Relaxed structures: TaW2ReSe8

In TaW2ReSe8, one W atom in 4 (site 1 of 2) was replaced by V or Cr. All runs used one cell of 24 atoms, in which the atoms and the lattice relaxed.

V substituting for W (site 1 of 2) in TaW2ReSe8 (Pmm2), 1 in 4, spin-polarized, relaxed in PBE+D3(BJ) (VASP):
{"group": "Amm2", "cell": {"a": 12.423, "b": 6.67, "c": 11.453}, "sites": [["Re", "2b", 0.5, 0, 0.1714], ["Re", "2b", 0.5, 0, 0.6708], ["Se", "4c", 0.1349, 0, 0.1668], ["Se", "4c", 0.1389, 0, 0.6699], ["Se", "4c", 0.3636, 0, 0.3336], ["Se", "4c", 0.3642, 0, 0.8336], ["Se", "8f", 0.1312, 0.2438, 0.9131], ["Se", "8f", 0.3692, 0.2498, 0.0851], ["Ta", "4d", 0, 0.2414, 0.5859], ["V", "2a", 0, 0, 0.8258], ["W", "2a", 0, 0, 0.3331], ["W", "4e", 0.5, 0.2495, 0.4132]]}

Cr substituting for W (site 1 of 2) in TaW2ReSe8 (Pmm2), 1 in 4, spin-polarized, relaxed in PBE+D3(BJ) (VASP):
{"group": "Amm2", "cell": {"a": 12.471, "b": 6.648, "c": 11.421}, "sites": [["Cr", "2a", 0, 0, 0.8267], ["Re", "2b", 0.5, 0, 0.1727], ["Re", "2b", 0.5, 0, 0.6716], ["Se", "4c", 0.1357, 0, 0.167], ["Se", "4c", 0.1366, 0, 0.6712], ["Se", "4c", 0.3634, 0, 0.3341], ["Se", "4c", 0.3641, 0, 0.8339], ["Se", "8f", 0.1303, 0.2423, 0.9122], ["Se", "8f", 0.3697, 0.2497, 0.0851], ["Ta", "4d", 0, 0.2442, 0.5851], ["W", "2a", 0, 0, 0.3322], ["W", "4e", 0.5, 0.2494, 0.4126]]}
